Relaxed structures: Na3InF6

Hydrostatic pressure was applied to Na3InF6. The atoms and the lattice relaxed at each pressure.

Na3InF6 (Fm-3m), unstable to distortion according to a learned potential, relaxed in PBEsol (Quantum ESPRESSO):
{"group": "Fm-3m", "cell": {"a": 8.46}, "sites": [["F", "24e", 0, 0, 0.2428], ["In", "4a", 0, 0, 0], ["Na", "4b", 0, 0, 0.5], ["Na", "8c", 0.25, 0.25, 0.25]]}

Na3InF6 (Fm-3m), unstable to distortion according to a learned potential, relaxed in LDA (SIESTA):
{"group": "Fm-3m", "cell": {"a": 8.295}, "sites": [["F", "24e", 0, 0, 0.2465], ["In", "4a", 0, 0, 0], ["Na", "4b", 0, 0, 0.5], ["Na", "8c", 0.25, 0.25, 0.25]]}

Na3InF6 (Fm-3m), at 5 GPa, relaxed in PBEsol (Quantum ESPRESSO):
{"group": "Fm-3m", "cell": {"a": 8.213}, "sites": [["F", "24e", 0, 0, 0.2465], ["In", "4a", 0, 0, 0], ["Na", "4b", 0, 0, 0.5], ["Na", "8c", 0.25, 0.25, 0.25]]}

Na3InF6 (Fm-3m), at 5 GPa, relaxed in LDA (SIESTA):
{"group": "Fm-3m", "cell": {"a": 8.094}, "sites": [["F", "24e", 0, 0, 0.2494], ["In", "4a", 0, 0, 0], ["Na", "4b", 0, 0, 0.5], ["Na", "8c", 0.25, 0.25, 0.25]]}

Na3InF6 (Fm-3m), at 10 GPa, relaxed in PBEsol (Quantum ESPRESSO):
{"group": "Fm-3m", "cell": {"a": 8.045}, "sites": [["F", "24e", 0, 0, 0.2487], ["In", "4a", 0, 0, 0], ["Na", "4b", 0, 0, 0.5], ["Na", "8c", 0.25, 0.25, 0.25]]}

Na3InF6 (Fm-3m), at 10 GPa, relaxed in LDA (SIESTA):
{"group": "Fm-3m", "cell": {"a": 7.946}, "sites": [["F", "24e", 0, 0, 0.2512], ["In", "4a", 0, 0, 0], ["Na", "4b", 0, 0, 0.5], ["Na", "8c", 0.25, 0.25, 0.25]]}

Na3InF6 (Fm-3m), at 20 GPa, relaxed in PBEsol (Quantum ESPRESSO):
{"group": "Fm-3m", "cell": {"a": 7.813}, "sites": [["F", "24e", 0, 0, 0.2514], ["In", "4a", 0, 0, 0], ["Na", "4b", 0, 0, 0.5], ["Na", "8c", 0.25, 0.25, 0.25]]}

Na3InF6 (Fm-3m), at 20 GPa, relaxed in LDA (SIESTA):
{"group": "Fm-3m", "cell": {"a": 7.736}, "sites": [["F", "24e", 0, 0, 0.2536], ["In", "4a", 0, 0, 0], ["Na", "4b", 0, 0, 0.5], ["Na", "8c", 0.25, 0.25, 0.25]]}
